Relaxed structures: TeI4

In TeI4, every I atom was replaced by Cl or Br. Each began in the structure of TeI4, and the atoms and the lattice relaxed within its symmetry.

TeCl4 (I41/amd), relaxed in r2SCAN+D3(BJ) (VASP):
{"group": "I4_1/amd", "origin": 2, "cell": {"a": 14.903, "c": 10.551}, "sites": [["Cl", "16h", 0, 0.1186, 0.5066], ["Cl", "16h", 0, 0.1252, 0.0076], ["Cl", "32i", 0.1172, 0.0027, 0.2317], ["Te", "16h", 0, 0.1079, 0.228]]}

TeCl4 (I41/amd), relaxed in rev-vdW-DF2 (VASP):
{"group": "I4_1/amd", "origin": 2, "cell": {"a": 14.915, "c": 10.55}, "sites": [["Cl", "16h", 0, 0.1191, 0.5047], ["Cl", "16h", 0, 0.1252, 0.0047], ["Cl", "32i", 0.119, 0.0015, 0.2339], ["Te", "16h", 0, 0.1074, 0.228]]}

TeBr4 (I41/amd), relaxed in r2SCAN+D3(BJ) (VASP):
{"group": "I4_1/amd", "origin": 2, "cell": {"a": 15.754, "c": 11.061}, "sites": [["Br", "16h", 0, 0.1194, 0.5048], ["Br", "16h", 0, 0.126, 0.0018], ["Br", "32i", 0.1201, 0.0028, 0.2361], ["Te", "16h", 0, 0.1094, 0.2286]]}

TeBr4 (I41/amd), relaxed in rev-vdW-DF2 (VASP):
{"group": "I4_1/amd", "origin": 2, "cell": {"a": 15.693, "c": 10.996}, "sites": [["Br", "16h", 0, 0.1189, 0.5056], ["Br", "16h", 0, 0.126, 0.9974], ["Br", "32i", 0.1225, 0.0009, 0.2378], ["Te", "16h", 0, 0.1087, 0.2283]]}
